Crystal record: Hf2Ti3TaN6 (Cm)

This crystal was modelled from Hf2Ti3VN6 (Cm; itself made from TiN by substitution) by replacing V by Ta.

Method
PBEsol: plane-wave DFT, gave the structure
SevenNet-0: machine-learned potential, relaxed for itself
r2SCAN: meta-GGA DFT, relaxed for itself

Computing times, on virtual CPUs of a shared Intel Xeon (Granite Rapids) server
Method | k-points | One run
PBEsol | 11×6×11 | 3.1 min on 4 CPUs
r2SCAN | 11×6×11 | 1.8 min on 6 CPUs
SevenNet-0 | n/a | 1 s on 1 CPU
One run is the wall time to compute the 12-atom cell from scratch, at fixed geometry with those k-points, plus any analysis of its bands, orbitals and charges, which differs between methods.

The density of states is a broadened average over interpolated bands, and can be 20% or more from the value at the Fermi level itself.

Structure
{"space_group": "Cm (No. 8)", "abc_angstrom": [13.418, 3.071, 6.142], "angles": [90, 103.5, 90], "sites": [["N", "2a", 0.1668, 0, 0.0813], ["N", "2a", 0.8357, 0, 0.4267], ["N", "2a", 0.5017, 0, 0.2564], ["N", "2a", 0.4991, 0, 0.7404], ["N", "2a", 0.166, 0, 0.5908], ["N", "2a", 0.8309, 0, 0.9084], ["Ti", "2a", 0.3299, 0, 0.6628], ["Ti", "2a", 0.002, 0, 0.5054], ["Ti", "2a", 0.6672, 0, 0.8206], ["Ta", "2a", 0.6671, 0, 0.3457], ["Hf", "2a", 0.001, 0, 0.9926], ["Hf", "2a", 0.3326, 0, 0.169]]}

Properties
Property | Method and value
Formation energy (eV/atom) | PBEsol gives −1.759, SevenNet-0 gives −1.681, r2SCAN gives −1.766
Volume per atom (Å³) | PBEsol gives 10.25, SevenNet-0 gives 10.57, r2SCAN gives 10.46
Bulk modulus (GPa) | SevenNet-0 gives 290
Density of states within 0.4 eV of E_F (states/eV per atom) | PBEsol gives 0.37, r2SCAN gives 0.37

It has no band gap in PBEsol.

Stability
At 0 K, SevenNet-0 finds no imaginary vibration in a supercell of 24 atoms.